Relaxed structures: InGa3Se4

In a sheet of InGa3Se4, one Ga atom in 12 (site 3 of 3) was replaced by Al or Ge. All runs used one cell of 32 atoms, in which the atoms and the in-plane lattice relaxed.

A sheet of InGa3Se4, relaxed in r2SCAN+rVV10:
32
Lattice="-6.6124 7.6154 0 -6.6124 -7.6154 0 0 0 18.1011" pbc="T T F"
Se -4.384 -3.808 6.531
Se -10.997 0 6.531
Se -4.384 0 6.531
Se -4.384 3.808 6.531
Se -7.764 -5.712 6.651
Se -7.764 -1.904 6.651
Se -7.764 1.904 6.651
Se -7.764 5.712 6.651
Ga -5.502 -5.712 7.635
Ga -5.502 -1.904 7.635
Ga -5.502 1.904 7.635
Ga -5.502 5.712 7.635
Ga -8.857 -3.808 7.816
Ga -8.857 0 7.816
Ga -2.245 0 7.816
Ga -8.857 3.808 7.816
In -5.476 -5.712 10.216
In -5.476 -1.904 10.216
In -5.476 1.904 10.216
In -5.476 5.712 10.216
Ga -8.871 -3.808 10.279
Ga -8.871 0 10.279
Ga -2.258 0 10.279
Ga -8.871 3.808 10.279
Se -7.807 -5.712 11.415
Se -7.807 -1.904 11.415
Se -7.807 1.904 11.415
Se -7.807 5.712 11.415
Se -4.323 -3.808 11.576
Se -10.935 0 11.576
Se -4.323 0 11.576
Se -4.323 3.808 11.576

Al substituting for Ga (site 3 of 3) in a sheet of InGa3Se4, 1 in 12, relaxed in r2SCAN:
32
Lattice="-6.6473 7.6567 0 -6.6473 -7.6567 0 0 0 18.1011" pbc="T T F"
Se -4.409 -3.829 6.535
Se -11.044 0 6.526
Se -4.412 0 6.533
Se -4.409 3.829 6.535
Se -7.804 -5.743 6.648
Se -7.811 -1.904 6.648
Se -7.811 1.904 6.648
Se -7.804 5.743 6.648
Ga -5.527 -5.755 7.618
Ga -5.545 -1.916 7.621
Ga -5.545 1.916 7.621
Ga -5.527 5.755 7.618
Ga -8.895 -3.819 7.797
Ga -2.257 0 7.802
Ga -8.895 3.819 7.797
Ga -8.909 0 7.879
In -5.504 -5.74 10.209
In -5.502 -1.908 10.211
In -5.502 1.908 10.211
In -5.504 5.74 10.209
Ga -8.921 -3.834 10.268
Ga -2.266 0 10.272
Ga -8.921 3.834 10.268
Al -8.915 0 10.411
Se -7.847 -5.742 11.403
Se -7.843 -1.927 11.427
Se -7.843 1.927 11.427
Se -7.847 5.742 11.403
Se -4.345 -3.826 11.563
Se -11.012 0 11.594
Se -4.34 0 11.569
Se -4.345 3.826 11.563

Al substituting for Ga (site 3 of 3) in a sheet of InGa3Se4, 1 in 12, relaxed in PBEsol:
32
Lattice="-6.5912 7.5958 0 -6.5912 -7.5958 0 0 0 18.1011" pbc="T T F"
Se -4.369 -3.797 6.522
Se -10.945 0 6.507
Se -4.372 0 6.518
Se -4.369 3.797 6.522
Se -7.741 -5.697 6.636
Se -7.75 -1.886 6.632
Se -7.75 1.886 6.632
Se -7.741 5.697 6.636
Ga -5.478 -5.71 7.623
Ga -5.498 -1.899 7.626
Ga -5.498 1.899 7.626
Ga -5.478 5.71 7.623
Ga -8.821 -3.788 7.804
Ga -2.24 0 7.81
Ga -8.821 3.788 7.804
Ga -8.837 0 7.878
In -5.451 -5.698 10.203
In -5.458 -1.89 10.206
In -5.458 1.89 10.206
In -5.451 5.698 10.203
Ga -8.845 -3.801 10.263
Ga -2.247 0 10.267
Ga -8.845 3.801 10.263
Al -8.843 0 10.399
Se -7.778 -5.696 11.414
Se -7.776 -1.914 11.446
Se -7.776 1.914 11.446
Se -7.778 5.696 11.414
Se -4.311 -3.794 11.574
Se -10.923 0 11.616
Se -4.304 0 11.583
Se -4.311 3.794 11.574

Al substituting for Ga (site 3 of 3) in a sheet of InGa3Se4, 1 in 12, relaxed in r2SCAN+rVV10:
32
Lattice="-6.6091 7.614 0 -6.6091 -7.614 0 0 0 18.1011" pbc="T T F"
Se -4.382 -3.808 6.53
Se -10.978 0 6.521
Se -4.385 0 6.527
Se -4.382 3.808 6.53
Se -7.761 -5.711 6.647
Se -7.768 -1.892 6.647
Se -7.768 1.892 6.647
Se -7.761 5.711 6.647
Ga -5.494 -5.723 7.618
Ga -5.512 -1.905 7.621
Ga -5.512 1.905 7.621
Ga -5.494 5.723 7.618
Ga -8.846 -3.798 7.803
Ga -2.246 0 7.808
Ga -8.846 3.798 7.803
Ga -8.859 0 7.884
In -5.47 -5.708 10.201
In -5.469 -1.897 10.203
In -5.469 1.897 10.203
In -5.47 5.708 10.201
Ga -8.87 -3.812 10.267
Ga -2.255 0 10.271
Ga -8.87 3.812 10.267
Al -8.865 0 10.41
Se -7.8 -5.71 11.406
Se -7.794 -1.918 11.431
Se -7.794 1.918 11.431
Se -7.8 5.71 11.406
Se -4.323 -3.805 11.567
Se -10.953 0 11.6
Se -4.318 0 11.573
Se -4.323 3.805 11.567

Ge substituting for Ga (site 3 of 3) in a sheet of InGa3Se4, 1 in 12, relaxed in r2SCAN:
32
Lattice="-6.6461 7.713 0 -6.6461 -7.713 0 0 0 18.1011" pbc="T T F"
Se -11.174 0 6.437
Se -7.836 -5.78 6.648
Se -4.43 -3.85 6.555
Se -4.443 0 6.556
Se -4.43 3.85 6.555
Se -7.836 5.78 6.648
Se -7.815 -1.946 6.654
Se -7.815 1.946 6.654
Ga -5.562 -5.794 7.6
Ga -5.558 -1.925 7.648
Ga -5.558 1.925 7.648
Ga -5.562 5.794 7.6
Ga -8.994 0 7.727
Ga -8.915 -3.86 7.817
Ga -2.273 0 7.809
Ga -8.915 3.86 7.817
In -5.472 -5.783 10.193
In -5.501 -1.937 10.24
In -5.501 1.937 10.24
In -5.472 5.783 10.193
Ga -8.894 -3.896 10.289
Ge -8.751 0 10.335
Ga -2.251 0 10.281
Ga -8.894 3.896 10.289
Se -7.816 -5.81 11.407
Se -7.816 5.81 11.407
Se -7.81 -2.059 11.504
Se -10.905 0 11.526
Se -7.81 2.059 11.504
Se -4.334 -3.862 11.564
Se -4.344 0 11.569
Se -4.334 3.862 11.564

Ge substituting for Ga (site 3 of 3) in a sheet of InGa3Se4, 1 in 12, relaxed in PBEsol:
32
Lattice="-6.6013 7.648 0 -6.6013 -7.648 0 0 0 18.1011" pbc="T T F"
Se -11.091 0 6.444
Se -4.396 -3.818 6.538
Se -4.405 0 6.541
Se -4.396 3.818 6.538
Se -7.781 -5.733 6.634
Se -7.759 -1.931 6.645
Se -7.759 1.931 6.645
Se -7.781 5.733 6.634
Ga -5.524 -5.739 7.61
Ga -5.513 -1.909 7.649
Ga -5.513 1.909 7.649
Ga -5.524 5.739 7.61
Ga -8.926 0 7.736
Ga -8.857 -3.83 7.819
Ga -2.254 0 7.818
Ga -8.857 3.83 7.819
In -5.442 -5.729 10.19
In -5.455 -1.917 10.23
In -5.455 1.917 10.23
In -5.442 5.729 10.19
Ga -8.843 -3.861 10.28
Ge -8.71 0 10.33
Ga -2.232 0 10.282
Ga -8.843 3.861 10.28
Se -7.764 -5.751 11.426
Se -7.764 5.751 11.426
Se -7.757 -2.027 11.499
Se -10.852 0 11.54
Se -7.757 2.027 11.499
Se -4.31 -3.829 11.582
Se -4.313 0 11.584
Se -4.31 3.829 11.582

Ge substituting for Ga (site 3 of 3) in a sheet of InGa3Se4, 1 in 12, relaxed in r2SCAN+rVV10:
32
Lattice="-6.603 7.6688 0 -6.603 -7.6688 0 0 0 18.1011" pbc="T T F"
Se -11.105 0 6.421
Se -7.792 -5.747 6.647
Se -4.405 -3.825 6.551
Se -4.418 0 6.551
Se -4.405 3.825 6.551
Se -7.792 5.747 6.647
Se -7.775 -1.93 6.656
Se -7.775 1.93 6.656
Ga -5.526 -5.763 7.598
Ga -5.526 5.763 7.598
Ga -5.527 -1.912 7.651
Ga -8.952 0 7.737
Ga -5.527 1.912 7.651
Ga -8.862 -3.838 7.825
Ga -2.263 0 7.815
Ga -8.862 3.838 7.825
In -5.424 -5.753 10.182
In -5.464 -1.925 10.235
In -5.464 1.925 10.235
In -5.424 5.753 10.182
Ga -8.836 -3.874 10.289
Ge -8.673 0 10.326
Ga -2.236 0 10.28
Ga -8.836 3.874 10.289
Se -7.755 -5.779 11.408
Se -7.755 5.779 11.408
Se -7.756 -2.05 11.512
Se -10.817 0 11.523
Se -7.756 2.05 11.512
Se -4.308 -3.84 11.57
Se -4.317 0 11.576
Se -4.308 3.84 11.57
